Y6PSb5 (C2/m)

This crystal was modelled from La6PSb5 (C2/m) by replacing La by Y.

The geometry is from r2SCAN (VASP, 450 eV cutoff) under symmetry constraints. Single-point runs followed with TM (VASP). Values from PBEsol (VASP) and the machine-learned potential PET-OMat-S follow a separate relaxation.

Computing times, on virtual CPUs of a shared Intel Xeon server
Method | k-points | One run
r2SCAN (VASP) | 5×5×4 | not given
r2SCAN (GPAW) | 5×5×4 | 42 min on 8 CPUs
PBEsol (VASP) | 5×5×4 | not given
TM (VASP) | 5×5×4 | not given
HSE06 (VASP) | 6×6×4 | not given
PET-OMat-S | n/a | under 1 s on 1 CPU
One run is the wall time to compute the 12-atom cell from scratch, at fixed geometry with those k-points, plus any analysis of its bands, orbitals and charges, which differs between methods. HSE06 (VASP) takes its exact exchange from every second k-point along each axis.

The formation energy's elemental references include orthorhombic P. TM is Tao and Mo's meta-GGA, which comes from an expansion of the density matrix. The density of states is a broadened average over interpolated bands, and can be 20% or more from the value at the Fermi level itself. The k-mesh alone can make changes of about 3% in the density of states, so its trend here is hardly resolved.

Property | Method and value
Formation energy (eV/atom) | r2SCAN gives −1.460, PBEsol gives −1.252, PET-OMat-S gives −1.223
Volume per atom (Å³) | r2SCAN gives 28.72, PBEsol gives 27.46, PET-OMat-S gives 28.61
Bulk modulus (GPa) | PET-OMat-S gives 60
Density of states within 0.4 eV of E_F (states/eV per atom) | r2SCAN gives 0.13, PBEsol gives 0.18, TM gives 0.17

It has no band gap in r2SCAN, and the states at the Fermi level are mainly Y d and Sb p. It has none in HSE06 either.

At 0 K, PET-OMat-S finds no imaginary vibration at the zone centre.

The crystal is monoclinic (C2/m). Its primitive cell in POSCAR format:
Y6PSb5
1.0
3.7551 -6.4931 0.0012
3.7551 6.4931 0.0012
-2.5037 0 7.0663
P Sb Y
1 5 6
Direct
0.5 0.5 0.5
0 0 0
0.6714 0.3286 0
0.3286 0.6714 0
0.8341 0.1659 0.5
0.1659 0.8341 0.5
0.2635 0.2635 0.7445
0.7365 0.7365 0.2555
0.8982 0.5799 0.7403
0.1018 0.4201 0.2597
0.4201 0.1018 0.2597
0.5799 0.8982 0.7403